Relaxed structures: MnFe6Pt2Ni

The amount of Cr in MnFe6Pt2Ni was varied, by putting it in place of one Fe atom (next to 8 Fe and 4 Ni) in cells of 40, 20 and 10 atoms. In each cell the atoms and the lattice relaxed.

MnFe6Pt2Ni (P4mm), spin-polarized, relaxed in TM (VASP):
{"group": "P4mm", "cell": {"a": 2.717, "c": 16.386}, "sites": [["Fe", "1a", 0, 0, 0.0871], ["Fe", "1a", 0, 0, 0.2787], ["Fe", "1a", 0, 0, 0.5031], ["Fe", "1a", 0, 0, 0.7263], ["Fe", "1a", 0, 0, 0.9056], ["Fe", "1b", 0.5, 0.5, 0.9963], ["Mn", "1b", 0.5, 0.5, 0.8168], ["Ni", "1b", 0.5, 0.5, 0.1784], ["Pt", "1b", 0.5, 0.5, 0.3905], ["Pt", "1b", 0.5, 0.5, 0.6172]]}

Cr substituting for Fe (next to 8 Fe and 4 Ni) in MnFe6Pt2Ni (P4mm), 4.17% Cr, spin-polarized, relaxed in PBEsol (our DFT code) (doubtful):
{"group": "I4mm", "cell": {"a": 5.314, "c": 33.628}, "sites": [["Cr", "2a", 0, 0, 0.0401], ["Fe", "2a", 0, 0, 0.1398], ["Fe", "2a", 0, 0, 0.2508], ["Fe", "2a", 0, 0, 0.3628], ["Fe", "2a", 0, 0, 0.4516], ["Fe", "2a", 0, 0, 0.5448], ["Fe", "2a", 0, 0, 0.6391], ["Fe", "2a", 0, 0, 0.7507], ["Fe", "2a", 0, 0, 0.8617], ["Fe", "2a", 0, 0, 0.9554], ["Fe", "4b", 0, 0.5, 0.0432], ["Fe", "4b", 0, 0.5, 0.1394], ["Fe", "4b", 0, 0.5, 0.2507], ["Fe", "4b", 0, 0.5, 0.3622], ["Fe", "4b", 0, 0.5, 0.454], ["Fe", "8c", 0.2473, 0.2473, 0.4987], ["Mn", "8c", 0.241, 0.241, 0.9102], ["Ni", "8c", 0.2462, 0.2462, 0.0904], ["Pt", "8c", 0.2497, 0.2497, 0.3068], ["Pt", "8c", 0.2498, 0.2498, 0.695]]}

Cr substituting for Fe (next to 8 Fe and 4 Ni) in MnFe6Pt2Ni (P4mm), 8.33% Cr, spin-polarized, relaxed in PBEsol (our DFT code) (doubtful):
20
Lattice="-2.5812 2.5812 0 -2.5812 -2.5812 0 2.5812 0 17.6432" pbc="T T T"
Fe -1.291 -1.291 0.004
Fe -1.291 1.291 0.004
Fe -2.581 0 1.603
Cr 0 0 1.559
Ni -1.291 -1.291 3.295
Ni -1.291 1.291 3.295
Fe -2.581 0 4.984
Fe 0 0 4.987
Pt -1.291 -1.291 6.905
Pt -1.291 1.291 6.905
Fe -2.581 0 8.835
Fe 0 0 8.834
Pt -1.291 -1.291 10.769
Pt -1.291 1.291 10.769
Fe -2.581 0 12.687
Fe 0 0 12.689
Mn -1.291 -1.291 14.358
Mn -1.291 1.291 14.358
Fe -2.581 0 15.959
Fe 0 0 15.991

Cr substituting for Fe (next to 8 Fe and 4 Ni) in MnFe6Pt2Ni (P4mm), 16.7% Cr, spin-polarized, relaxed in PBEsol (our DFT code) (doubtful):
10
Lattice="2.5727 0 0 0 2.5727 0 0 0 17.7214" pbc="T T T"
Cr 0 0 1.579
Ni 1.286 1.286 3.306
Fe 0 0 5.015
Pt 1.286 1.286 6.94
Fe 0 0 8.879
Pt 1.286 1.286 10.821
Fe 0 0 12.75
Mn 1.286 1.286 14.417
Fe 0 0 16.053
Fe 1.286 1.286 17.707
